Monoclinic Bi2ScSbTe6 from first principles

Bi2ScSbTe6 was modelled from Bi2InSbTe6 (Pm; itself made from Bi2Te3 by substitution) by replacing In by Sc.

Method
Structure relaxed by r2SCAN+rVV10 in our DFT code. Also run on that structure: the hybrid HSE06 (VASP) and r2SCAN+SOC (our DFT code). Relaxed separately: rVV10 (our DFT code).

Computing times, on virtual CPUs of a shared Intel Xeon server
Method | k-points | One run
r2SCAN+rVV10 (our DFT code) | 4×7×3 | 3.3 min on 2 CPUs
r2SCAN+rVV10 (VASP) | 4×7×3 | not given
rVV10 (our DFT code) | 4×7×3 | 2.7 min on 2 CPUs
r2SCAN+SOC (our DFT code) | 4×7×3 | 5.1 min on 4 CPUs
TASK (VASP) | 4×7×3 | not given
r2SCAN0 (VASP) | 3×4×2 | not given
HSE06 (VASP) | 4×8×4 | not given
One run is the wall time to compute the 10-atom cell from scratch, at fixed geometry with those k-points, plus any analysis of its bands, orbitals and charges, which differs between methods. HSE06 (VASP) takes its exact exchange from every second k-point along each axis.

Structure
The crystal is monoclinic (Pm). Its primitive cell in extended XYZ format, in Å:
10
Lattice="7.4785 0 -0.0103 0 4.2824 0 -2.508 0 10.4224" pbc="T T T"
Sc 2.526 0 8.544
Sb -1.293 2.141 8.277
Te 4.983 0 3.733
Te 4.909 0 10.28
Te 0.11 0 6.8
Te 1.222 2.141 3.739
Te 1.292 2.141 10.246
Te 3.642 2.141 6.881
Bi 2.496 0 2.056
Bi 6.198 2.141 1.923

Sc has 6 Te at 2.93 to 3.00 Å; Bi has 6 Te at 3.00 to 3.37 Å; Sb has 6 Te at 2.90 to 3.25 Å.

Properties
Method | Band gap (eV) | Formation energy (eV/atom) | Volume per atom (Å³) | Harmonic-mean hole mass (m_e)
r2SCAN+rVV10 | 0.80 | −0.519 | 33.37 | 0.22
HSE06 | 1.02 | n/a | n/a | n/a
rVV10 | 0.58 | −0.427 | 34.40 | 0.17
r2SCAN+SOC | 0.06 | n/a | n/a | n/a

In r2SCAN+rVV10 the gap is indirect; the valence edge is mainly Te p. r2SCAN0 typically makes a semiconductor's gap 0.7 eV too wide. The hybrid r2SCAN0 in the program VASP disagrees on the band gap, giving 1.69 eV.